Relaxed structures: Hf3ZrO8

In Hf3ZrO8, one O atom in 16 (site 8 of 8) was replaced by N or P. All runs used one cell of 24 atoms, in which the atoms and the lattice relaxed.

Hf3ZrO8 (P1), relaxed in PBE:
24
Lattice="-0.0046 5.0703 5.1017 -0.0029 -5.0827 5.1141 5.3003 5.0756 -0.0101" pbc="T T T"
Zr 0.162 1.341 1.225
Hf 2.818 3.719 1.216
O 1.945 0.336 1.957
O 4.589 4.723 1.955
O 3.852 2.353 2.501
O 1.209 2.723 2.495
Hf 2.473 1.345 3.776
Hf 5.124 3.715 3.773
O 3.371 -0.337 4.52
O 0.717 0.336 4.499
O 3.37 4.74 4.514
O 4.08 2.352 5.048
O 1.435 2.725 5.044
O 4.079 7.428 5.042
O 1.436 -2.351 5.05
Zr 0.159 1.335 6.333
Hf 2.814 3.713 6.324
O 1.941 0.329 7.065
O 4.585 4.717 7.063
O 3.848 2.346 7.608
O 1.205 2.716 7.603
Hf 2.47 1.339 8.884
Hf 5.12 3.709 8.881
O 0.714 0.329 9.607

N substituting for O (site 8 of 8) in Hf3ZrO8 (P1), 1 in 16, spin-polarized, relaxed in PBE:
24
Lattice="-0.037 5.0725 5.1152 0.0096 -5.1049 5.1475 5.2751 5.0644 -0.0304" pbc="T T T"
Zr 0.159 1.332 1.229
Hf 2.802 3.729 1.222
O 4.587 4.685 1.898
O 1.929 0.315 1.993
O 3.825 2.336 2.506
O 1.196 2.72 2.503
Hf 2.461 1.326 3.793
Hf 5.099 3.662 3.775
O 3.346 -0.384 4.515
O 0.672 0.328 4.526
N 3.354 4.747 4.525
O 1.423 2.736 5.048
O 4.026 7.41 5.046
O 1.42 -2.353 5.082
O 4.053 2.286 5.06
Zr 0.136 1.322 6.356
Hf 2.795 3.706 6.37
O 1.929 0.316 7.077
O 4.552 4.705 7.09
O 3.84 2.321 7.634
O 1.171 2.694 7.613
Hf 2.428 1.372 8.908
Hf 5.092 3.669 8.912
O 0.7 0.315 9.632

P substituting for O (site 8 of 8) in Hf3ZrO8 (P1), 1 in 16, spin-polarized, relaxed in PBE:
24
Lattice="-0.1808 5.0367 5.0272 0.0675 -5.3206 5.3094 5.2282 5.049 -0.2001" pbc="T T T"
Zr 0.15 1.309 1.219
Hf 2.777 3.775 1.292
O 4.607 4.613 1.654
O 1.957 0.221 1.972
O 3.882 2.12 2.444
O 1.162 2.674 2.501
Hf 5.143 3.344 3.715
Hf 2.447 1.169 3.795
P 3.011 4.519 4.131
O 3.326 -0.589 4.438
O 0.571 0.183 4.46
O 3.841 7.422 4.898
O 4.02 2.087 5.077
O 1.311 2.596 5.061
O 1.424 -2.452 5.248
Zr 0.015 1.108 6.294
Hf 2.703 3.518 6.446
O 1.861 0.226 6.943
O 4.498 4.468 6.99
O 3.803 2.108 7.641
O 1.088 2.552 7.598
Hf 2.314 1.415 8.901
Hf 5.011 3.436 8.908
O 0.587 0.195 9.657
